Relaxed structures: WCu

Biaxial strain was applied to WCu in the (001) plane. Positive strain is tensile. The atoms and the rest of the lattice relaxed, so that the only stress is the imposed one.

WCu (P4/mmm), -1% biaxial strain in the (001) plane, relaxed in PBEsol (VASP):
{"group": "P4/mmm", "cell": {"a": 2.592, "c": 4.023}, "sites": [["Cu", "1d", 0.5, 0.5, 0.5], ["W", "1a", 0, 0, 0]]}

WCu (P4/mmm), -2% biaxial strain in the (001) plane, relaxed in PBEsol (VASP):
{"group": "P4/mmm", "cell": {"a": 2.566, "c": 4.078}, "sites": [["Cu", "1d", 0.5, 0.5, 0.5], ["W", "1a", 0, 0, 0]]}

WCu (P4/mmm), -3% biaxial strain in the (001) plane, relaxed in PBEsol (VASP):
{"group": "P4/mmm", "cell": {"a": 2.54, "c": 4.13}, "sites": [["Cu", "1d", 0.5, 0.5, 0.5], ["W", "1a", 0, 0, 0]]}

WCu (P4/mmm), -3% biaxial strain in the (001) plane, other dimensions held, relaxed in PBEsol (VASP):
{"group": "P4/mmm", "cell": {"a": 2.54, "c": 3.966}, "sites": [["Cu", "1d", 0.5, 0.5, 0.5], ["W", "1a", 0, 0, 0]]}
